Computed properties of BaSnS3 (R-3c)

BaSnS3 was built from BaHfS3 (R-3c) by replacing Hf by Sn.

Method
We optimised the atoms and lattice with plane-wave HSE06 in our DFT code, keeping the symmetry. For comparison we relaxed it with r2SCAN (our DFT code) and the machine-learned potential MACE-MPA-0.

Computing times, on virtual CPUs of a shared AMD EPYC server
Method | k-points | One run
HSE06 (our DFT code) | 5×5×5 | 47 s on 4 CPUs
HSE06 (VASP) | 3×3×3 | not given
r2SCAN (our DFT code) | 5×5×5 | 46 s on 1 CPU
r2SCAN+D3(BJ)-ATM (our DFT code) | 5×5×5 | 21 s on 1 CPU
MS1 (VASP) | 5×5×5 | not given
r2SCANh (VASP) | 3×3×3 | not given
MACE-MPA-0 | n/a | under 1 s on 1 CPU
One run is the wall time to compute the 10-atom cell from scratch, at fixed geometry with those k-points, plus any analysis of its bands, orbitals and charges, which differs between methods. Semilocal runs correct the energies, forces and stresses of HSE06 (VASP) for a coarse k-mesh, and a single run's time leaves them out.

The formation energy's elemental references include the S8 molecule.

Structure
The crystal is trigonal (R-3c). Its primitive cell in fractional coordinates:
a, b, c = 6.938, 6.938, 6.938 Å; α, β, γ = 62.86°, 62.86°, 62.86°
S 0.6772 0.8228 0.25
S 0.3228 0.1772 0.75
S 0.25 0.6772 0.8228
S 0.75 0.3228 0.1772
S 0.8228 0.25 0.6772
S 0.1772 0.75 0.3228
Ba 0.25 0.25 0.25
Ba 0.75 0.75 0.75
Sn 0 0 0
Sn 0.5 0.5 0.5

Sn has 6 S at 2.56 Å.

Properties
Property | HSE06 | r2SCAN | MACE-MPA-0
Band gap (eV) | 0.74 | 0.43 | n/a
Formation energy (eV/atom) | −1.117 | −1.245 | −1.003
Volume per atom (Å³) | 25.12 | 25.40 | 25.86
Bulk modulus (GPa) | n/a | n/a | 50
Harmonic-mean electron mass (m_e) | n/a | 1.425 | n/a
Harmonic-mean hole mass (m_e) | n/a | 0.78 | n/a

In HSE06 the gap is indirect; the conduction edge is mainly S p and Sn s. PBEsol in our DFT code disagrees on the harmonic-mean electron mass, giving 0.954 m_e.

Experiment
A sample of this composition has been made, with a cell that fits Pnma (quoted by Wang et al., 2025).

Stability
At 0 K, PBEsol in our DFT code finds it unstable, with imaginary vibration at the zone centre (down to 36i cm⁻¹).